Crystal record: TiVGe2 (Pmm2)

The starting structure is that of TiSi (Pmm2), with Si replaced by Ge and half of the Ti replaced by V in one ordered arrangement.

Structure relaxed by PBE in the program VASP. Also run on that structure: r2SCAN (GPAW). Relaxed separately: the machine-learned potential SevenNet-0.

Computing times, on virtual CPUs of a shared server
Method | k-points | One run
PBE (VASP) | 13×10×8 | not given
r2SCAN (GPAW) | 13×10×8 | 1.9 min on 6 CPUs
SevenNet-0 | n/a | under 1 s on 1 CPU
One run is the wall time to compute the 4-atom cell from scratch, at fixed geometry with those k-points, plus any analysis of its bands, orbitals and charges, which differs between methods.

The density of states is a broadened average over interpolated bands, and can be 20% or more from the value at the Fermi level itself. The Fermi velocity is from interpolated bands, which at times puts it 10 to 20% too low. The k-mesh alone can make changes of about 3% in the density of states, so its trend here is hardly resolved.

The crystal is orthorhombic (Pmm2). Its primitive cell in fractional coordinates:
a, b, c = 2.941, 4.132, 5.069 Å; α, β, γ = 90°, 90°, 90°
Ti 0 0 0.9656
V 0.5 0 0.4691
Ge 0 0.5 0.6259
Ge 0.5 0.5 0.1423

At 0 K, PBE finds no imaginary vibration at the zone centre, though SevenNet-0 finds it unstable, with imaginary vibration in a supercell of 64 atoms (down to 80i cm⁻¹).

Property | Method and value
Formation energy (eV/atom) | PBE gives −0.294, SevenNet-0 gives −0.407
Volume per atom (Å³) | PBE gives 15.40, SevenNet-0 gives 15.83
Bulk modulus (GPa) | PBE gives 135, SevenNet-0 gives 117
Density of states at E_F (states/eV per atom) | PBE gives 0.67, r2SCAN gives 0.61
Shear modulus (GPa) | PBE gives 59, SevenNet-0 gives 29
Debye temperature from elasticity (K) | PBE gives 402, SevenNet-0 gives 286
Highest phonon at Γ (cm⁻¹) | PBE gives 332, SevenNet-0 gives 285
Mean Fermi velocity (10⁵ m/s) | PBE gives 3.9, r2SCAN gives 4.4

It has no band gap in PBE, and the states at the Fermi level are mainly V d and Ti d.